Relaxed structures: Cu2GaBSe4

Films of Cu2GaBSe4 with (100) faces were cut to different thicknesses. Each has the bulk's composition, and bare surfaces. The in-plane lattice was held at the bulk's, and all atoms relaxed.

The (100) surface of Cu2GaBSe4 (I-4), 5.3 Å film, relaxed in LDA (GPAW):
16
Lattice="10.3815 0 0 0 5.3366 0 0 0 18.1399" pbc="T T F"
Se 0.205 1.579 6.236
Cu 2.256 1.002 7.136
B 10.223 3.137 7.195
Se 8.375 3.848 7.348
Se 4.512 1.28 7.685
Se 1.333 4.216 7.977
Cu 6.276 2.713 8.132
Ga 3.156 2.829 8.787
Ga 8.346 5.176 9.352
Cu 1.086 5.292 10.007
Se 6.524 3.789 10.163
Se 9.702 1.388 10.455
Se 3.184 4.157 10.792
B 5.032 4.868 10.944
Cu 7.447 1.666 11.004
Se 5.396 1.089 11.904

The (100) surface of Cu2GaBSe4 (I-4), 10.7 Å film, relaxed in LDA (GPAW):
32
Lattice="10.3815 0 0 0 5.3366 0 0 0 23.4765" pbc="T T F"
Se 1.208 1.582 6.25
Se 9.191 3.752 6.462
B 0.093 2.586 7.458
Cu 2.141 0.31 7.831
Ga 8.589 4.814 8.404
Se 1.192 3.851 8.827
Cu 5.562 2.405 8.861
Se 9.231 1.646 8.959
Se 6.247 4.491 9.063
Se 3.852 1.036 9.219
Cu 7.619 2.81 10.197
Cu 10.315 5.31 10.247
Ga 2.51 2.67 10.417
B 5.07 0.032 10.538
Se 6.291 1.338 11.583
Se 9.132 3.878 11.747
Se 3.941 4.127 11.729
Se 1.1 1.331 11.893
B 10.261 2.637 12.938
Ga 7.7 5.334 13.06
Cu 5.125 2.695 13.229
Cu 2.428 5.195 13.28
Se 9.043 1.632 14.258
Se 1.056 3.514 14.413
Se 4.04 1.022 14.517
Cu 0.372 0.263 14.616
Se 6.383 4.154 14.65
Ga 3.398 3.191 15.073
Cu 7.331 2.359 15.646
B 5.284 0.082 16.019
Se 4 4.253 17.014
Se 6.399 1.087 17.227

The (100) surface of Cu2GaBSe4 (I-4), 13.3 Å film, relaxed in LDA (GPAW):
40
Lattice="10.3815 0 0 0 5.3366 0 0 0 26.1449" pbc="T T F"
Se 1.263 1.627 6.257
Se 9.213 3.763 6.475
B 0.126 2.607 7.462
Cu 2.155 0.319 7.829
Ga 8.607 4.791 8.437
Cu 5.577 2.381 8.834
Se 1.183 3.889 8.854
Se 9.25 1.639 8.953
Se 6.239 4.477 8.999
Se 3.848 1.049 9.237
Cu 7.64 2.823 10.161
Cu 10.279 5.311 10.319
Ga 2.51 2.71 10.43
B 5.093 0.002 10.497
Se 6.35 1.279 11.532
Se 3.996 4.128 11.715
Se 9.111 3.825 11.811
Se 1.08 1.419 11.906
Cu 2.517 0 13.072
Ga 7.735 0 13.072
Cu 5.235 2.668 13.072
B 10.289 2.668 13.072
Se 1.08 3.918 14.239
Se 9.111 1.511 14.333
Se 3.996 1.208 14.43
Se 6.35 4.057 14.613
B 5.093 5.334 15.648
Ga 2.51 2.627 15.714
Cu 10.279 0.026 15.826
Cu 7.64 2.514 15.984
Se 3.848 4.287 16.908
Se 6.239 0.859 17.146
Se 9.25 3.698 17.192
Se 1.183 1.447 17.291
Cu 5.577 2.955 17.311
Ga 8.607 0.545 17.708
Cu 2.155 5.017 18.316
B 0.126 2.729 18.683
Se 9.213 1.573 19.67
Se 1.263 3.709 19.888
